NbVN2 (P63/mmc)

NbVN2 was built from NbMoN2 (P63/mmc; itself made from MoN by substitution) by replacing Mo by V.

The geometry is from PBE (Quantum ESPRESSO, 50 Ry cutoff) under symmetry constraints. Values from the machine-learned potential PET-OMAD-S and AM05 (VASP) follow a separate relaxation.

Computing times, on virtual CPUs of a shared server
Method | k-points | One run
PBE (Quantum ESPRESSO) | 15×15×4 | 1.9 min on 4 CPUs
AM05 (VASP) | 15×15×4 | not given
r2SCAN (VASP) | 15×15×4 | not given
PET-OMAD-S | n/a | under 1 s on 1 CPU
One run is the wall time to compute the 8-atom cell from scratch, at fixed geometry with those k-points, plus any analysis of its bands, orbitals and charges, which differs between methods.

The density of states is a broadened average over interpolated bands, and can be 20% or more from the value at the Fermi level itself.

The crystal is hexagonal (P63/mmc). Its primitive cell in POSCAR format:
NbVN2
1.0
2.8834 0 0
-1.4417 2.4971 0
0 0 11.0076
N Nb V
4 2 2
Direct
0.3333 0.6667 0.382
0.6667 0.3333 0.618
0.6667 0.3333 0.882
0.3333 0.6667 0.118
0 0 0.25
0 0 0.75
0 0 0.5
0 0 0

Property | Method and value
Formation energy (eV/atom) | PBE gives −1.044, PET-OMAD-S gives −1.258
Volume per atom (Å³) | PBE gives 9.91, PET-OMAD-S gives 9.62, AM05 gives 9.71
Bulk modulus (GPa) | PET-OMAD-S gives 306
Density of states at E_F (states/eV per atom) | PBE gives 0.48, AM05 gives 0.45

It has no band gap in PBE, and the states at the Fermi level are mainly V d.

At 0 K, PET-OMAD-S finds no imaginary vibration in a supercell of 32 atoms.